TiNb2MoSi8 (C222)

The starting structure is that of TiSi2 (Fddd), with 1/2 of the Ti replaced by Nb and 1/4 of the Ti replaced by Mo in one ordered arrangement.

How was it computed?
Structure relaxed by r2SCAN in our DFT code. Relaxed separately: PBEsol (our DFT code) and the machine-learned potential MACE-MPA-0.

Computing times, on virtual CPUs of a shared Intel Xeon (Granite Rapids) server
Method | k-points | One run
r2SCAN (our DFT code) | 6×6×7 | 3.6 min on 1 CPU
r2SCAN (VASP) | 6×6×7 | not given
PBEsol (our DFT code) | 6×6×7 | 1.8 min on 1 CPU
SCAN (VASP) | 6×6×7 | not given
MACE-MPA-0 | n/a | under 1 s on 1 CPU
One run is the wall time to compute the 12-atom cell from scratch, at fixed geometry with those k-points, plus any analysis of its bands, orbitals and charges, which differs between methods.

The density of states is a broadened average over interpolated bands, and can be 20% or more from the value at the Fermi level itself.

Where are the atoms?
data_TiNb2MoSi8
_symmetry_space_group_name_H-M 'C222'
_symmetry_Int_Tables_number 21
_cell_length_a 8.355
_cell_length_b 8.604
_cell_length_c 4.728
_cell_angle_alpha 90
_cell_angle_beta 90
_cell_angle_gamma 90
loop_
_atom_site_label
_atom_site_fract_x
_atom_site_fract_y
_atom_site_fract_z
Si1 0.0939 0.2498 0.75
Si2 0.1564 0 0
Si3 0.3501 0 0.5
Ti1 0 0.5 0
Nb1 0.25 0.25 0.2472
Mo1 0 0 0.5

What does the calculation predict?
Property | Method and value
Formation energy (eV/atom) | r2SCAN gives −0.475, PBEsol gives −0.608, MACE-MPA-0 gives −0.520
Bulk modulus (GPa) | PBEsol gives 180, MACE-MPA-0 gives 197
Density of states within 0.4 eV of E_F (states/eV per atom) | r2SCAN gives 0.34, PBEsol gives 0.38
Shear modulus (GPa) | PBEsol gives 125, MACE-MPA-0 gives 128

What is known of its stability?
At 0 K, PBEsol finds no imaginary vibration at the zone centre.